InGa3Sb2 (P-3m1)

This crystal was modelled from In2Bi (P63/mmc) by replacing Bi by Sb, then replacing 75% of the In by Ga in an ordered pattern.

How was it computed?
r2SCAN: meta-GGA DFT (our DFT code), gave the structure
HSE06: hybrid DFT (our DFT code), relaxed for itself
PBEsol: plane-wave DFT (our DFT code), relaxed for itself
SevenNet-l3i5: machine-learned potential, relaxed for itself

Computing times, on virtual CPUs of a shared AMD EPYC server
Method | k-points | One run
r2SCAN (our DFT code) | 8×8×6 | 47 s on 1 CPU
r2SCAN (VASP) | 8×8×6 | not given
PBEsol (our DFT code) | 8×8×6 | 23 s on 1 CPU
rSCAN (VASP) | 8×8×6 | not given
HSE06 (our DFT code) | 7×7×5 | 84 s on 4 CPUs
SevenNet-l3i5 | n/a | under 1 s on 1 CPU
One run is the wall time to compute the 6-atom cell from scratch, at fixed geometry with those k-points, plus any analysis of its bands, orbitals and charges, which differs between methods.

HSE06 tends to make a metal's bands too wide and its moments too large, so a GGA is often nearer to measurement. The density of states is a broadened average over interpolated bands, and can be 20% or more from the value at the Fermi level itself.

What does the calculation predict?
Method | Formation energy (eV/atom) | Volume per atom (Å³) | Bulk modulus (GPa) | Density of states within 0.4 eV of E_F (states/eV per atom)
r2SCAN | 0.119 | 24.08 | n/a | 0.36
HSE06 | 0.069 | 23.64 | n/a | 0.36
PBEsol | 0.031 | 22.62 | 47 | 0.36
SevenNet-l3i5 | 0.048 | 24.75 | 36 | n/a

It has no band gap in r2SCAN. It has none in HSE06 either.

What is known of its stability?
At 0 K, HSE06 finds it unstable against strain. In r2SCAN it is unstable against its elements.

Where are the atoms?
Trigonal, P-3m1 (No. 164), with a = 4.974 Å, c = 6.742 Å
In 1a (0, 0, 0)
Ga 1b (0, 0, 1/2), 2d (1/3, 2/3, 0.338)
Sb 2d (2/3, 1/3, 0.245)